Relaxed structures: ZnF2

The amount of Ag in strained ZnF2 was varied, by putting it in place of one Zn atom in cells of 24 and 12 atoms. In each cell the atoms and the lattice normal to the strained plane relaxed.

ZnF2 (P42/mnm), under +1.6% of biaxial strain in the (001) plane, relaxed in PBE (Quantum ESPRESSO):
{"group": "P4_2/mnm", "cell": {"a": 4.88, "c": 3.131}, "sites": [["F", "4f", 0.1948, 0.8052, 0.5], ["Zn", "2a", 0, 0, 0]]}

Ag substituting for Zn in ZnF2 (P42/mnm), under +1.6% of biaxial strain in the (001) plane, 12.5% Ag, spin-polarized, relaxed in PBE (Quantum ESPRESSO):
{"group": "Immm", "cell": {"a": 6.901, "b": 6.901, "c": 12.835}, "sites": [["Ag", "2d", 0, 0.5, 0], ["F", "4e", 0.1928, 0, 0], ["F", "4f", 0.1896, 0, 0.5], ["F", "8l", 0, 0.2935, 0.1402], ["F", "8l", 0, 0.304, 0.3781], ["F", "8m", 0.1965, 0, 0.2521], ["Zn", "2b", 0, 0.5, 0.5], ["Zn", "4i", 0, 0, 0.1265], ["Zn", "4i", 0, 0, 0.3715], ["Zn", "4j", 0, 0.5, 0.2546]]}

Ag substituting for Zn in ZnF2 (P42/mnm), under +1.6% of biaxial strain in the (001) plane, 25% Ag, spin-polarized, relaxed in PBE (Quantum ESPRESSO):
{"group": "Immm", "cell": {"a": 6.58, "b": 6.901, "c": 6.901}, "sites": [["Ag", "2c", 0, 0, 0.5], ["F", "4i", 0, 0, 0.1922], ["F", "4j", 0, 0.5, 0.3094], ["F", "8n", 0.2246, 0.2933, 0], ["Zn", "2d", 0, 0.5, 0], ["Zn", "4e", 0.2479, 0.5, 0.5]]}
